Relaxed structures: GdTe2

A uniaxial stress strained GdTe2 along [001]. Positive strain is tensile. The atoms and the rest of the lattice relaxed, so that the only stress is the imposed one.

GdTe2 (P4/nmm), -1% uniaxial strain along [001], spin-polarized, relaxed in PBEsol (VASP):
{"group": "P4/nmm", "origin": 2, "cell": {"a": 4.397, "c": 8.758}, "sites": [["Gd", "2c", 0.25, 0.25, 0.7279], ["Te", "2a", 0.25, 0.75, 0], ["Te", "2c", 0.25, 0.25, 0.3686]]}

GdTe2 (P4/nmm), +1% uniaxial strain along [001], spin-polarized, relaxed in PBEsol (VASP):
{"group": "P4/nmm", "origin": 2, "cell": {"a": 4.378, "c": 8.935}, "sites": [["Gd", "2c", 0.25, 0.25, 0.7282], ["Te", "2a", 0.25, 0.75, 0], ["Te", "2c", 0.25, 0.25, 0.3701]]}

GdTe2 (P4/nmm), +2% uniaxial strain along [001], spin-polarized, relaxed in PBEsol (VASP):
{"group": "P4/nmm", "origin": 2, "cell": {"a": 4.37, "c": 9.024}, "sites": [["Gd", "2c", 0.25, 0.25, 0.7283], ["Te", "2a", 0.25, 0.75, 0], ["Te", "2c", 0.25, 0.25, 0.3707]]}

GdTe2 (P4/nmm), +2% uniaxial strain along [001], other dimensions held, spin-polarized, relaxed in PBEsol (VASP):
{"group": "P4/nmm", "origin": 2, "cell": {"a": 4.386, "c": 9.024}, "sites": [["Gd", "2c", 0.25, 0.25, 0.7282], ["Te", "2a", 0.25, 0.75, 0], ["Te", "2c", 0.25, 0.25, 0.3705]]}
